Relaxed structures: CoNiIn12

Biaxial strain was applied to CoNiIn12 in the (110) plane. Positive strain is tensile. Indices refer to the conventional cell of the ordered crystal (I4/mmm). On the tetragonal axes of the simpler crystal in which Co and Ni aren't told apart, (110) is of the type {100}. The atoms and the rest of the lattice relaxed, so that the only stress is the imposed one.

CoNiIn12 (I4/mmm), relaxed in PBEsol (VASP):
{"group": "I4/mmm", "cell": {"a": 6.296, "c": 15.988}, "sites": [["Co", "2a", 0, 0, 0], ["In", "4d", 0, 0.5, 0.25], ["In", "4e", 0, 0, 0.2515], ["In", "16m", 0.2487, 0.2487, 0.094], ["Ni", "2b", 0, 0, 0.5]]}

CoNiIn12 (I4/mmm), -1.5% biaxial strain in the (110) plane, relaxed in r2SCAN (VASP):
{"group": "Fmmm", "cell": {"a": 8.833, "b": 9.087, "c": 15.892}, "sites": [["Co", "4a", 0, 0, 0], ["In", "8f", 0.25, 0.25, 0.25], ["In", "8i", 0, 0, 0.2522], ["In", "16m", 0, 0.2482, 0.0939], ["In", "16n", 0.2489, 0, 0.0947], ["Ni", "4b", 0, 0, 0.5]]}

CoNiIn12 (I4/mmm), -1.5% biaxial strain in the (110) plane, relaxed in PBEsol (VASP):
{"group": "Fmmm", "cell": {"a": 8.771, "b": 9.04, "c": 15.747}, "sites": [["Co", "4a", 0, 0, 0], ["In", "8f", 0.25, 0.25, 0.25], ["In", "8i", 0, 0, 0.2516], ["In", "16m", 0, 0.2483, 0.0942], ["In", "16n", 0.2489, 0, 0.0951], ["Ni", "4b", 0, 0, 0.5]]}

CoNiIn12 (I4/mmm), -0.75% biaxial strain in the (110) plane, relaxed in r2SCAN (VASP):
{"group": "Fmmm", "cell": {"a": 8.9, "b": 9.017, "c": 16.013}, "sites": [["Co", "4a", 0, 0, 0], ["In", "8f", 0.25, 0.25, 0.25], ["In", "8i", 0, 0, 0.252], ["In", "16m", 0, 0.2485, 0.0937], ["In", "16n", 0.2488, 0, 0.0941], ["Ni", "4b", 0, 0, 0.5]]}

CoNiIn12 (I4/mmm), -0.75% biaxial strain in the (110) plane, relaxed in PBEsol (VASP):
{"group": "Fmmm", "cell": {"a": 8.837, "b": 8.966, "c": 15.867}, "sites": [["Co", "4a", 0, 0, 0], ["In", "8f", 0.25, 0.25, 0.25], ["In", "8i", 0, 0, 0.2515], ["In", "16m", 0, 0.2485, 0.0941], ["In", "16n", 0.2488, 0, 0.0945], ["Ni", "4b", 0, 0, 0.5]]}

CoNiIn12 (I4/mmm), +0.75% biaxial strain in the (110) plane, relaxed in r2SCAN (VASP):
{"group": "Fmmm", "cell": {"a": 8.914, "b": 9.034, "c": 16.255}, "sites": [["Co", "4a", 0, 0, 0], ["In", "8f", 0.25, 0.25, 0.25], ["In", "8i", 0, 0, 0.2519], ["In", "16m", 0, 0.2485, 0.0929], ["In", "16n", 0.2489, 0, 0.0934], ["Ni", "4b", 0, 0, 0.5]]}

CoNiIn12 (I4/mmm), +0.75% biaxial strain in the (110) plane, relaxed in PBEsol (VASP):
{"group": "Fmmm", "cell": {"a": 8.839, "b": 8.971, "c": 16.107}, "sites": [["Co", "4a", 0, 0, 0], ["In", "8f", 0.25, 0.25, 0.25], ["In", "8i", 0, 0, 0.2515], ["In", "16m", 0, 0.2486, 0.0933], ["In", "16n", 0.2488, 0, 0.0939], ["Ni", "4b", 0, 0, 0.5]]}

CoNiIn12 (I4/mmm), +1.5% biaxial strain in the (110) plane, relaxed in r2SCAN (VASP):
{"group": "Fmmm", "cell": {"a": 8.833, "b": 9.102, "c": 16.376}, "sites": [["Co", "4a", 0, 0, 0], ["In", "8f", 0.25, 0.25, 0.25], ["In", "8i", 0, 0, 0.2519], ["In", "16m", 0, 0.2484, 0.092], ["In", "16n", 0.2491, 0, 0.0933], ["Ni", "4b", 0, 0, 0.5]]}

CoNiIn12 (I4/mmm), +1.5% biaxial strain in the (110) plane, relaxed in PBEsol (VASP):
{"group": "Fmmm", "cell": {"a": 8.757, "b": 9.038, "c": 16.227}, "sites": [["Co", "4a", 0, 0, 0], ["In", "8f", 0.25, 0.25, 0.25], ["In", "8i", 0, 0, 0.2514], ["In", "16m", 0, 0.2484, 0.0925], ["In", "16n", 0.249, 0, 0.0939], ["Ni", "4b", 0, 0, 0.5]]}

CoNiIn12 (I4/mmm), +1.5% biaxial strain in the (110) plane, other dimensions held, relaxed in r2SCAN (VASP):
{"group": "Fmmm", "cell": {"a": 8.967, "b": 9.102, "c": 16.376}, "sites": [["Co", "4a", 0, 0, 0], ["In", "8f", 0.25, 0.25, 0.25], ["In", "8i", 0, 0, 0.2522], ["In", "16m", 0, 0.2484, 0.0923], ["In", "16n", 0.2488, 0, 0.0929], ["Ni", "4b", 0, 0, 0.5]]}

CoNiIn12 (I4/mmm), +1.5% biaxial strain in the (110) plane, other dimensions held, relaxed in PBEsol (VASP):
{"group": "Fmmm", "cell": {"a": 8.904, "b": 9.038, "c": 16.227}, "sites": [["Co", "4a", 0, 0, 0], ["In", "8f", 0.25, 0.25, 0.25], ["In", "8i", 0, 0, 0.2516], ["In", "16m", 0, 0.2485, 0.0928], ["In", "16n", 0.2488, 0, 0.0934], ["Ni", "4b", 0, 0, 0.5]]}
